Relaxed structures: ScPbIO6

One point defect at a time was put into ScPbIO6: O vacancy; Sc interstitial; H interstitial. The perfect cell has 27 atoms. Its lattice was held, and the atoms relaxed.

A neutral O vacancy in ScPbIO6 (P312), 27-atom cell, relaxed in r2SCAN (VASP):
26
Lattice="-2.6896 -4.6585 5.2663 5.3791 0 5.2663 -2.6896 4.6585 5.2663" pbc="T T T"
O -0.895 -1.801 3.716
O -1.109 1.662 3.719
Pb -2.631 -4.501 5.288
Pb -0.167 -0.141 5.382
O -1.605 -2.844 6.763
O 3.404 0.113 6.83
O -1.988 0.2 6.819
O 1.187 1.532 6.771
O -1.799 2.907 6.845
O 0.828 -1.912 6.891
Sc 0.123 2.968 7.665
Sc 2.659 -1.601 7.904
Sc -2.7 -1.515 7.91
I 2.738 1.503 7.91
I -2.673 1.619 7.903
I -0.076 -3.146 7.995
O -1.108 1.775 8.949
O 1.78 2.769 8.916
O 1.589 -2.943 9.045
O -0.948 -1.687 8.994
O 2.072 0.111 8.975
O -3.31 0.214 8.957
Pb -0.074 0.006 10.511
O 0.861 -1.845 12.108
O -2.051 0.059 12.071
O 1.178 1.709 12.099

A neutral O vacancy in ScPbIO6 (P312), 27-atom cell, relaxed in PBEsol (VASP):
26
Lattice="-2.687 -4.6541 5.2347 5.3741 0 5.2347 -2.687 4.6541 5.2347" pbc="T T T"
O -0.907 -1.789 3.71
O -1.091 1.665 3.714
Pb -2.63 -4.492 5.254
Pb -0.18 -0.135 5.345
O -1.618 -2.829 6.708
O 1.181 1.519 6.705
O 0.839 -1.899 6.833
O 3.411 0.096 6.779
O -1.995 0.183 6.765
O -1.787 2.917 6.792
Sc 0.13 2.945 7.6
I -0.075 -3.136 7.944
Sc 2.655 -1.601 7.857
Sc -2.698 -1.512 7.865
I 2.74 1.498 7.865
I -2.671 1.62 7.858
O 2.072 0.094 8.939
O -3.311 0.204 8.921
O -1.089 1.779 8.906
O 1.762 2.767 8.874
O 1.602 -2.933 9.006
O -0.965 -1.677 8.96
Pb -0.075 0.006 10.452
O 0.868 -1.832 12.027
O -2.044 0.041 11.998
O 1.163 1.715 12.014

A neutral Sc interstitial in ScPbIO6 (P312), 27-atom cell, spin-polarized, relaxed in r2SCAN (VASP):
{"group": "R3", "cell": {"a": 9.317, "c": 15.799}, "sites": [["I", "3a", 0, 0, 0.1687], ["I", "3a", 0, 0, 0.4744], ["I", "3a", 0, 0, 0.8481], ["O", "9b", 0.048, 0.8543, 0.4168], ["O", "9b", 0.0748, 0.8851, 0.7658], ["O", "9b", 0.078, 0.887, 0.1038], ["O", "9b", 0.192, 0.1022, 0.2365], ["O", "9b", 0.2051, 0.1216, 0.9132], ["O", "9b", 0.2072, 0.749, 0.2549], ["Pb", "9b", 0.0004, 0.3525, 0.668], ["Sc", "3a", 0, 0, 0.6628], ["Sc", "9b", 0.0052, 0.6718, 0.177]]}

A neutral Sc interstitial in ScPbIO6 (P312), 27-atom cell, spin-polarized, relaxed in PBEsol (VASP):
{"group": "R3", "cell": {"a": 9.308, "c": 15.704}, "sites": [["I", "3a", 0, 0, 0.1338], ["I", "3a", 0, 0, 0.5067], ["I", "3a", 0, 0, 0.8252], ["O", "9b", 0.0537, 0.8553, 0.074], ["O", "9b", 0.0759, 0.8853, 0.4219], ["O", "9b", 0.0802, 0.8867, 0.7594], ["O", "9b", 0.1937, 0.1049, 0.8937], ["O", "9b", 0.2045, 0.1258, 0.2435], ["O", "9b", 0.2059, 0.1241, 0.5716], ["Pb", "9b", 0.019, 0.3351, 0.6587], ["Sc", "3a", 0, 0, 0.3214], ["Sc", "9b", 0.0045, 0.6704, 0.8324]]}

A neutral H interstitial in ScPbIO6 (P312), 27-atom cell, spin-polarized, relaxed in r2SCAN (VASP):
28
Lattice="-2.6896 -4.6585 5.2663 5.3791 0 5.2663 -2.6896 4.6585 5.2663" pbc="T T T"
O -0.822 -1.902 3.626
O 1.974 0.111 3.566
O -1.087 1.687 3.639
Pb 0.125 0.006 5.169
O 1.128 1.763 6.624
O -1.533 -2.966 6.715
O -2.065 0.099 6.663
O -1.837 2.773 6.708
O 0.917 -1.839 6.797
O 3.283 0.017 6.768
I -0.006 -3.145 7.788
Sc -2.663 -1.599 7.818
I -2.688 1.491 7.788
I 2.71 1.58 7.771
Sc -0.021 3.072 7.769
Sc 2.715 -1.65 7.907
O 1.537 -3.142 8.849
O -1.097 1.581 8.795
O -0.863 -1.872 8.884
O -3.309 0.086 8.876
O 1.767 2.908 8.865
O 2.149 -0.263 9.375
H 2.609 -0.024 10.209
Pb 2.65 4.582 10.449
Pb -0.141 -0.079 10.453
O 0.939 -1.889 11.952
O -2.107 0.116 11.951
O 1.115 1.602 12.041

A neutral H interstitial in ScPbIO6 (P312), 27-atom cell, spin-polarized, relaxed in PBEsol (VASP):
28
Lattice="-2.687 -4.6541 5.2347 5.3741 0 5.2347 -2.687 4.6541 5.2347" pbc="T T T"
O -0.838 -1.897 3.619
O 1.982 0.095 3.566
O -1.052 1.693 3.638
Pb 0.128 0.015 5.139
O -2.085 0.088 6.572
O 1.104 1.737 6.599
O -1.539 -2.974 6.658
O 0.931 -1.834 6.737
O 3.289 -0.004 6.714
O -1.826 2.783 6.659
I -0.002 -3.144 7.742
I -2.694 1.488 7.735
I 2.715 1.568 7.743
Sc -0.017 3.057 7.734
Sc -2.662 -1.602 7.756
Sc 2.713 -1.645 7.853
O -1.09 1.567 8.749
O 1.549 -3.115 8.821
O -0.875 -1.855 8.834
O -3.311 0.066 8.822
O 1.742 2.889 8.852
O 2.163 -0.203 9.289
H 2.615 0.018 10.159
Pb -0.141 -0.082 10.395
Pb 2.629 4.567 10.391
O 0.944 -1.875 11.871
O -2.086 0.091 11.877
O 1.09 1.61 11.95
